Ni2CoGe (F-43m)

Ni2CoGe was built from Fe2CoGe (F-43m) by replacing Fe by Ni.

We optimised the atoms and lattice with plane-wave PBEsol in GPAW, keeping the symmetry. We then ran TASK (VASP) on the result. For comparison we relaxed it with the machine-learned potential SevenNet-0 and r2SCAN (VASP).

Computing times, on virtual CPUs of a shared Intel Xeon server
Method | k-points | One run
PBEsol (GPAW) | 11×11×11 | 2.9 min on 2 CPUs
r2SCAN (VASP) | 11×11×11 | not given
TASK (VASP) | 11×11×11 | not given
RPA@PBEsol (VASP) | n/a | not given
SevenNet-0 | n/a | under 1 s on 1 CPU
PBEsol+DMFT (w2dynamics) | 18×18×18 | not given
One run is the wall time to compute the 4-atom cell from scratch, at fixed geometry with those k-points, plus any analysis of its bands, orbitals and charges, which differs between methods. The RPA's time for a cell covers about twenty starts of its program, on the primitive cell and several k-meshes, which count as one run. DMFT's k-points and times are for primitive cells, which can have fewer atoms, and one run covers its bands and all the iterations of its loop.

A machine-learned potential finds that this structure, once disturbed, distorts and gains at least 34 meV per atom. The properties listed below are for a state with no moment on Co or Ni. The Fermi velocity is from interpolated bands, which at times puts it 10 to 20% too low. TASK is a meta-GGA for band gaps, whose exchange depends strongly on the kinetic energy density, with LDA correlation. The density of states is a broadened average over interpolated bands, and can be 20% or more from the value at the Fermi level itself.

The crystal is cubic (F-43m). Its primitive cell in JSON:
{"lattice_angstrom": [[0.0, 2.798, 2.798], [2.798, 0.0, 2.798], [2.798, 2.798, 0.0]], "species": ["Ni", "Ni", "Co", "Ge"], "fractional": [[0.0, 0.0, 0.0], [0.75, 0.75, 0.75], [0.5, 0.5, 0.5], [0.25, 0.25, 0.25]]}

Property | PBEsol | SevenNet-0 | r2SCAN | TASK
Formation energy (eV/atom) | −0.181 | −0.196 | −0.056 | n/a
Volume per atom (Å³) | 10.95 | 11.39 | 10.97 | n/a
Density of states at E_F (states/eV per atom) | 1.14 | n/a | 1.05 | 0.99
Mean Fermi velocity (10⁵ m/s) | 2.0 | n/a | 2.1 | 2.2

It has no band gap in PBEsol, and the states at the Fermi level are mainly Ni d and Co d. Dynamical mean-field theory (PBEsol+DMFT in w2dynamics; U = 7.3 eV and J = 0.88 eV on Co d; U = 8.5 eV and J = 0.93 eV on Ni d) describes the paramagnet at 600 K. Such results depend on U and J. The paramagnet is a Fermi liquid. It has a mass enhancement of 1.7 and no large unscreened d moment.

At 0 K, SevenNet-0 finds almost no stiffness against one strain. The RPA's numerical error is about 5 meV per atom in a crystal with a clear gap and 15 in one without (40 in a magnetic metal), or at times three times that, so it doesn't resolve smaller differences. Its formation energies count from magnetic elements whose own energies can be 0.1 to 0.2 eV per atom off. In RPA@PBEsol (VASP), at the PBEsol geometry and so with some strain energy, this crystal's formation energy from the elements is −0.095 eV/atom.